Relaxed structures: TaWSe4

One point defect at a time was put into TaWSe4: Se vacancy (next to 3 W); Ta vacancy; W vacancy. The perfect cell has 24 atoms. Its lattice was held, and the atoms relaxed.

A neutral Ta vacancy in TaWSe4 (P-6m2), 24-atom cell, relaxed in rev-vdW-DF2 (VASP):
{"group": "P-6m2", "cell": {"a": 6.751, "c": 12.973}, "sites": [["Se", "2g", 0, 0, 0.3723], ["Se", "2i", "2/3", "1/3", 0.1264], ["Se", "6n", 0.1683, 0.3366, 0.1323], ["Se", "6n", 0.5002, 0.0004, 0.3721], ["Ta", "3j", 0.0159, 0.5079, 0], ["W", "1f", "2/3", "1/3", 0.5], ["W", "3k", 0.1668, 0.3336, 0.5]]}

A neutral W vacancy in TaWSe4 (P-6m2), 24-atom cell, relaxed in rev-vdW-DF2 (VASP):
{"group": "P-6m2", "cell": {"a": 6.751, "c": 12.973}, "sites": [["Se", "2g", 0, 0, 0.1302], ["Se", "2h", "1/3", "2/3", 0.3756], ["Se", "6n", 0.0008, 0.5004, 0.1322], ["Se", "6n", 0.3375, 0.1688, 0.3724], ["Ta", "1c", "1/3", "2/3", 0], ["Ta", "3j", 0.3363, 0.1682, 0], ["W", "3k", 0.5061, 0.0122, 0.5]]}
